Relaxed structures: Ir2Cu3Al3

Hydrostatic pressure was applied to Ir2Cu3Al3. The atoms and the lattice relaxed at each pressure.

Ir2Cu3Al3 (P-6m2), at 2 GPa, relaxed in PBE (VASP):
{"group": "P-6m2", "cell": {"a": 4.202, "c": 7.656}, "sites": [["Al", "1f", "2/3", "1/3", 0.5], ["Al", "2h", "1/3", "2/3", 0.1732], ["Cu", "1e", "2/3", "1/3", 0], ["Cu", "2g", 0, 0, 0.3372], ["Ir", "1a", 0, 0, 0], ["Ir", "1d", "1/3", "2/3", 0.5]]}

Ir2Cu3Al3 (P-6m2), at 4 GPa, relaxed in PBE (VASP):
{"group": "P-6m2", "cell": {"a": 4.186, "c": 7.622}, "sites": [["Al", "1f", "2/3", "1/3", 0.5], ["Al", "2h", "1/3", "2/3", 0.1732], ["Cu", "1e", "2/3", "1/3", 0], ["Cu", "2g", 0, 0, 0.3371], ["Ir", "1a", 0, 0, 0], ["Ir", "1d", "1/3", "2/3", 0.5]]}

Ir2Cu3Al3 (P-6m2), at 6 GPa, relaxed in PBE (VASP):
{"group": "P-6m2", "cell": {"a": 4.171, "c": 7.59}, "sites": [["Al", "1f", "2/3", "1/3", 0.5], ["Al", "2h", "1/3", "2/3", 0.1731], ["Cu", "1e", "2/3", "1/3", 0], ["Cu", "2g", 0, 0, 0.337], ["Ir", "1a", 0, 0, 0], ["Ir", "1d", "1/3", "2/3", 0.5]]}

Ir2Cu3Al3 (P-6m2), at 8 GPa, relaxed in PBE (VASP):
{"group": "P-6m2", "cell": {"a": 4.157, "c": 7.559}, "sites": [["Al", "1f", "2/3", "1/3", 0.5], ["Al", "2h", "1/3", "2/3", 0.1731], ["Cu", "1e", "2/3", "1/3", 0], ["Cu", "2g", 0, 0, 0.337], ["Ir", "1a", 0, 0, 0], ["Ir", "1d", "1/3", "2/3", 0.5]]}
